Relaxed structures: PdZn7

In PdZn7, one Zn atom in 28 (next to 12 Zn) was replaced by Mg, Al or In. All runs used one cell of 32 atoms, in which the atoms and the lattice relaxed.

PdZn7 (Fm-3m), relaxed in HSE06:
{"group": "Fm-3m", "cell": {"a": 7.739}, "sites": [["Pd", "4a", 0, 0, 0], ["Zn", "4b", 0, 0, 0.5], ["Zn", "24d", 0, 0.25, 0.25]]}

Mg substituting for Zn (next to 12 Zn) in PdZn7 (Fm-3m), 1 in 28, relaxed in r2SCAN:
{"group": "Pm-3m", "cell": {"a": 7.665}, "sites": [["Mg", "1b", 0.5, 0.5, 0.5], ["Pd", "1a", 0, 0, 0], ["Pd", "3c", 0, 0.5, 0.5], ["Zn", "3d", 0, 0, 0.5], ["Zn", "12i", 0, 0.2484, 0.2484], ["Zn", "12j", 0.2449, 0.2449, 0.5]]}

Mg substituting for Zn (next to 12 Zn) in PdZn7 (Fm-3m), 1 in 28, relaxed in PBEsol:
{"group": "Pm-3m", "cell": {"a": 7.631}, "sites": [["Mg", "1b", 0.5, 0.5, 0.5], ["Pd", "1a", 0, 0, 0], ["Pd", "3c", 0, 0.5, 0.5], ["Zn", "3d", 0, 0, 0.5], ["Zn", "12i", 0, 0.2485, 0.2485], ["Zn", "12j", 0.245, 0.245, 0.5]]}

Mg substituting for Zn (next to 12 Zn) in PdZn7 (Fm-3m), 1 in 28, relaxed in HSE06:
{"group": "Pm-3m", "cell": {"a": 7.765}, "sites": [["Mg", "1b", 0.5, 0.5, 0.5], ["Pd", "1a", 0, 0, 0], ["Pd", "3c", 0, 0.5, 0.5], ["Zn", "3d", 0, 0, 0.5], ["Zn", "12i", 0, 0.2483, 0.2483], ["Zn", "12j", 0.2453, 0.2453, 0.5]]}

Al substituting for Zn (next to 12 Zn) in PdZn7 (Fm-3m), 1 in 28, relaxed in r2SCAN:
{"group": "Pm-3m", "cell": {"a": 7.647}, "sites": [["Al", "1b", 0.5, 0.5, 0.5], ["Pd", "1a", 0, 0, 0], ["Pd", "3c", 0, 0.5, 0.5], ["Zn", "3d", 0, 0, 0.5], ["Zn", "12i", 0, 0.2504, 0.2504], ["Zn", "12j", 0.2502, 0.2502, 0.5]]}

Al substituting for Zn (next to 12 Zn) in PdZn7 (Fm-3m), 1 in 28, relaxed in PBEsol:
{"group": "Pm-3m", "cell": {"a": 7.615}, "sites": [["Al", "1b", 0.5, 0.5, 0.5], ["Pd", "1a", 0, 0, 0], ["Pd", "3c", 0, 0.5, 0.5], ["Zn", "3d", 0, 0, 0.5], ["Zn", "12i", 0, 0.2503, 0.2503], ["Zn", "12j", 0.2499, 0.2499, 0.5]]}

Al substituting for Zn (next to 12 Zn) in PdZn7 (Fm-3m), 1 in 28, relaxed in HSE06:
{"group": "Pm-3m", "cell": {"a": 7.747}, "sites": [["Al", "1b", 0.5, 0.5, 0.5], ["Pd", "1a", 0, 0, 0], ["Pd", "3c", 0, 0.5, 0.5], ["Zn", "3d", 0, 0, 0.5], ["Zn", "12i", 0, 0.2508, 0.2508], ["Zn", "12j", 0.2509, 0.2509, 0.5]]}

In substituting for Zn (next to 12 Zn) in PdZn7 (Fm-3m), 1 in 28, relaxed in r2SCAN:
{"group": "Pm-3m", "cell": {"a": 7.69}, "sites": [["In", "1b", 0.5, 0.5, 0.5], ["Pd", "1a", 0, 0, 0], ["Pd", "3c", 0, 0.5, 0.5], ["Zn", "3d", 0, 0, 0.5], ["Zn", "12i", 0, 0.2488, 0.2488], ["Zn", "12j", 0.2425, 0.2425, 0.5]]}

In substituting for Zn (next to 12 Zn) in PdZn7 (Fm-3m), 1 in 28, relaxed in PBEsol:
{"group": "Pm-3m", "cell": {"a": 7.657}, "sites": [["In", "1b", 0.5, 0.5, 0.5], ["Pd", "1a", 0, 0, 0], ["Pd", "3c", 0, 0.5, 0.5], ["Zn", "3d", 0, 0, 0.5], ["Zn", "12i", 0, 0.2488, 0.2488], ["Zn", "12j", 0.2426, 0.2426, 0.5]]}

In substituting for Zn (next to 12 Zn) in PdZn7 (Fm-3m), 1 in 28, relaxed in HSE06:
{"group": "Pm-3m", "cell": {"a": 7.789}, "sites": [["In", "1b", 0.5, 0.5, 0.5], ["Pd", "1a", 0, 0, 0], ["Pd", "3c", 0, 0.5, 0.5], ["Zn", "3d", 0, 0, 0.5], ["Zn", "12i", 0, 0.249, 0.249], ["Zn", "12j", 0.2435, 0.2435, 0.5]]}
